Relaxed structures: La2OSeF2

In La2OSeF2, every La atom was replaced by Sc, Y or Lu. Each began in the structure of La2OSeF2, and the atoms and the lattice relaxed within its symmetry.

La2OSeF2 (R-3m), relaxed in HSE06:
{"group": "R-3m", "cell": {"a": 4.146, "c": 44.605}, "sites": [["F", "6c", 0, 0, 0.0364], ["F", "6c", 0, 0, 0.348], ["La", "6c", 0, 0, 0.1333], ["La", "6c", 0, 0, 0.2932], ["O", "6c", 0, 0, 0.1862], ["Se", "6c", 0, 0, 0.4208]]}

La2OSeF2 (R-3m), relaxed in r2SCAN+rVV10:
{"group": "R-3m", "cell": {"a": 4.138, "c": 44.434}, "sites": [["F", "6c", 0, 0, 0.0355], ["F", "6c", 0, 0, 0.3481], ["La", "6c", 0, 0, 0.1331], ["La", "6c", 0, 0, 0.2934], ["O", "6c", 0, 0, 0.1864], ["Se", "6c", 0, 0, 0.4206]]}

Sc2OSeF2 (R-3m), relaxed in PBEsol:
{"group": "R-3m", "cell": {"a": 3.656, "c": 40.302}, "sites": [["F", "6c", 0, 0, 0.0379], ["F", "6c", 0, 0, 0.3474], ["O", "6c", 0, 0, 0.1864], ["Sc", "6c", 0, 0, 0.1351], ["Sc", "6c", 0, 0, 0.2939], ["Se", "6c", 0, 0, 0.4219]]}

Sc2OSeF2 (R-3m), relaxed in r2SCAN+rVV10:
{"group": "R-3m", "cell": {"a": 3.671, "c": 40.358}, "sites": [["F", "6c", 0, 0, 0.0371], ["F", "6c", 0, 0, 0.3471], ["O", "6c", 0, 0, 0.1863], ["Sc", "6c", 0, 0, 0.135], ["Sc", "6c", 0, 0, 0.2942], ["Se", "6c", 0, 0, 0.4217]]}

Y2OSeF2 (R-3m), relaxed in PBEsol:
{"group": "R-3m", "cell": {"a": 3.875, "c": 42.176}, "sites": [["F", "6c", 0, 0, 0.0367], ["F", "6c", 0, 0, 0.3476], ["O", "6c", 0, 0, 0.1867], ["Se", "6c", 0, 0, 0.4211], ["Y", "6c", 0, 0, 0.1338], ["Y", "6c", 0, 0, 0.2935]]}

Y2OSeF2 (R-3m), relaxed in r2SCAN+rVV10:
{"group": "R-3m", "cell": {"a": 3.892, "c": 42.343}, "sites": [["F", "6c", 0, 0, 0.0359], ["F", "6c", 0, 0, 0.3475], ["O", "6c", 0, 0, 0.1866], ["Se", "6c", 0, 0, 0.4209], ["Y", "6c", 0, 0, 0.1337], ["Y", "6c", 0, 0, 0.2937]]}

Lu2OSeF2 (R-3m), relaxed in PBEsol:
{"group": "R-3m", "cell": {"a": 3.811, "c": 41.498}, "sites": [["F", "6c", 0, 0, 0.0368], ["F", "6c", 0, 0, 0.3474], ["Lu", "6c", 0, 0, 0.134], ["Lu", "6c", 0, 0, 0.2932], ["O", "6c", 0, 0, 0.1867], ["Se", "6c", 0, 0, 0.4213]]}

Lu2OSeF2 (R-3m), relaxed in r2SCAN+rVV10:
{"group": "R-3m", "cell": {"a": 3.818, "c": 41.57}, "sites": [["F", "6c", 0, 0, 0.0361], ["F", "6c", 0, 0, 0.3472], ["Lu", "6c", 0, 0, 0.1339], ["Lu", "6c", 0, 0, 0.2935], ["O", "6c", 0, 0, 0.1867], ["Se", "6c", 0, 0, 0.4211]]}

Lu2OSeF2 (R-3m), held on the lattice of La2OSeF2, relaxed in HSE06:
{"group": "R-3m", "cell": {"a": 4.146, "c": 44.606}, "sites": [["F", "6c", 0, 0, 0.0362], ["F", "6c", 0, 0, 0.345], ["Lu", "6c", 0, 0, 0.136], ["Lu", "6c", 0, 0, 0.2948], ["O", "6c", 0, 0, 0.1847], ["Se", "6c", 0, 0, 0.4213]]}

Lu2OSeF2 (R-3m), held on the lattice of La2OSeF2, relaxed in PBEsol:
{"group": "R-3m", "cell": {"a": 4.112, "c": 44.159}, "sites": [["F", "6c", 0, 0, 0.0363], ["F", "6c", 0, 0, 0.3455], ["Lu", "6c", 0, 0, 0.1358], ["Lu", "6c", 0, 0, 0.2947], ["O", "6c", 0, 0, 0.185], ["Se", "6c", 0, 0, 0.4213]]}

Lu2OSeF2 (R-3m), held on the lattice of La2OSeF2, relaxed in r2SCAN:
{"group": "R-3m", "cell": {"a": 4.154, "c": 44.637}, "sites": [["F", "6c", 0, 0, 0.0357], ["F", "6c", 0, 0, 0.3451], ["Lu", "6c", 0, 0, 0.136], ["Lu", "6c", 0, 0, 0.2951], ["O", "6c", 0, 0, 0.1847], ["Se", "6c", 0, 0, 0.4212]]}

Lu2OSeF2 (R-3m), held on the lattice of La2OSeF2, relaxed in r2SCAN+rVV10:
{"group": "R-3m", "cell": {"a": 4.138, "c": 44.429}, "sites": [["F", "6c", 0, 0, 0.0355], ["F", "6c", 0, 0, 0.3453], ["Lu", "6c", 0, 0, 0.1359], ["Lu", "6c", 0, 0, 0.2951], ["O", "6c", 0, 0, 0.1848], ["Se", "6c", 0, 0, 0.4212]]}
